Relaxed structures: Al3PAs2

One point defect at a time was put into Al3PAs2: Al vacancy (site 4 of 6); As vacancy (site 3 of 4); P interstitial. The perfect cell has 36 atoms. Its lattice was held, and the atoms relaxed.

Al3PAs2 (Cm), relaxed in PBE (GPAW):
{"group": "Cm", "cell": {"a": 17.418, "b": 4.004, "c": 8.01, "beta": 103.29}, "sites": [["Al", "2a", 0.1653, 0.5, 0.8345], ["Al", "2a", 0.172, 0.5, 0.334], ["Al", "2a", 0.3313, 0, 0.6598], ["Al", "2a", 0.3354, 0, 0.1734], ["Al", "2a", 0.4967, 0.5, 0.0062], ["Al", "2a", 0.4992, 0.5, 0.492], ["As", "2a", 0.0821, 0.5, 0.0459], ["As", "2a", 0.0846, 0.5, 0.5375], ["As", "2a", 0.2506, 0, 0.8777], ["As", "2a", 0.4165, 0.5, 0.7062], ["P", "2a", 0.2516, 0, 0.3731], ["P", "2a", 0.4149, 0.5, 0.2099]]}

A neutral Al vacancy (site 4 of 6) in Al3PAs2 (Cm), 36-atom cell, spin-polarized, relaxed in PBE (GPAW):
35
Lattice="-1.8372 -4.0043 7.7969 8.7092 -6.0064 -0.0042 8.7092 6.0064 -0.0042" pbc="T T T"
As 4.13 -2.01 0.946
As 12.843 0.006 0.94
As 3.936 2.007 1.049
Al 5.547 -4.004 1.283
Al 14.163 -2.051 1.295
Al 5.446 0.052 1.309
As 9.702 -5.958 2.277
As 9.706 -2.06 2.272
As 9.618 1.999 2.278
Al 11.05 -0.023 2.647
Al 2.337 -1.981 2.656
As 6.399 -4.005 3.604
As 15.104 -1.997 3.585
As 6.393 -0.007 3.594
Al 7.838 -5.992 3.93
Al 7.842 -2.02 3.929
Al 7.786 2.002 3.956
P 11.864 -4.008 4.844
P 3.182 -2.004 4.898
P 11.896 -0.002 4.885
Al 4.496 -4.006 5.198
Al 13.176 -2.036 5.161
Al 4.465 0.029 5.177
P 8.739 -6 6.146
P 8.742 -2.005 6.149
P 0.031 -4.006 6.152
Al 10.08 -4.007 6.411
Al 10.056 0 6.435
Al 1.354 -1.999 6.48
As 5.536 -8.009 7.42
As 5.492 -3.988 7.471
As 5.497 -0.003 7.46
Al 6.938 -1.999 7.732
Al 6.961 -6.007 7.76
Al -1.748 -3.994 7.765

A neutral As vacancy (site 3 of 4) in Al3PAs2 (Cm), 36-atom cell, spin-polarized, relaxed in PBE (GPAW):
35
Lattice="-1.8372 -4.0043 7.7969 8.7092 -6.0064 -0.0042 8.7092 6.0064 -0.0042" pbc="T T T"
As 12.875 -0.001 0.943
As 4.128 -1.995 1.02
As 4.114 1.996 0.974
Al 14.284 -2.025 1.167
Al 5.544 -3.989 1.336
Al 5.418 0.011 1.781
As 9.606 -6.013 2.263
As 9.598 -1.959 2.279
As 9.599 1.964 2.25
Al 10.983 -3.975 2.634
Al 11.054 0.003 2.634
Al 2.273 -2.035 2.665
As 15.132 -2.097 3.535
As 6.396 -3.913 3.689
Al 7.795 -6.009 3.96
Al 7.814 -1.831 3.991
Al 7.807 1.823 3.951
P 11.903 -4.009 4.833
Al 4.599 0.002 4.755
P 3.186 -1.994 4.867
P 11.906 0.002 4.882
Al 13.217 -2.013 5.144
Al 4.469 -3.988 5.301
P 8.726 -6 6.174
P 0.049 -4.022 6.152
P 8.762 -1.995 6.185
Al 10.092 -4.018 6.424
Al 1.365 -1.996 6.44
Al 10.098 0.006 6.478
As 5.532 -0.009 7.178
As 5.525 -8.007 7.427
Al 6.891 -5.963 7.748
As 5.384 -3.993 7.653
Al 6.893 -2.019 7.712
Al 6.926 1.976 7.706

A neutral P interstitial in Al3PAs2 (Cm), 36-atom cell, spin-polarized, relaxed in PBE (GPAW):
37
Lattice="-1.8372 -4.0043 7.7969 8.7092 -6.0064 -0.0042 8.7092 6.0064 -0.0042" pbc="T T T"
As 4.118 -2.011 0.991
As 12.811 0.019 0.958
As 4.132 1.991 0.999
Al 5.529 -0.019 1.24
Al 14.175 -1.99 1.302
Al 5.495 -3.998 1.352
As 9.622 -6.002 2.253
As 9.632 -2.007 2.29
As 9.641 2.002 2.321
Al 11.012 -4.011 2.655
Al 2.294 -1.987 2.657
Al 11.023 -0.01 2.654
As 6.379 -0.022 3.536
As 6.42 -4.013 3.623
As 15.1 -1.979 3.566
Al 7.752 1.995 3.911
Al 7.829 -6.008 3.963
Al 7.81 -2.003 3.965
P 3.274 -1.982 4.843
P 11.986 -0.02 4.844
P 11.916 -4.006 4.873
Al 4.543 -4.004 5.208
Al 13.252 -2.023 5.186
Al 4.544 0.019 5.175
P -0.326 -2.925 6.097
P 8.385 0.934 6.082
P 8.775 -5.896 6.161
P 8.751 -2.108 6.165
Al 10.1 -3.994 6.441
Al 1.586 -1.704 6.47
Al 10.286 -0.305 6.456
As 5.561 -4.004 7.446
As 5.448 -7.982 7.488
As 5.45 -0.024 7.475
Al 6.962 -6.025 7.743
Al 6.845 2.004 7.737
Al 6.956 -1.982 7.768
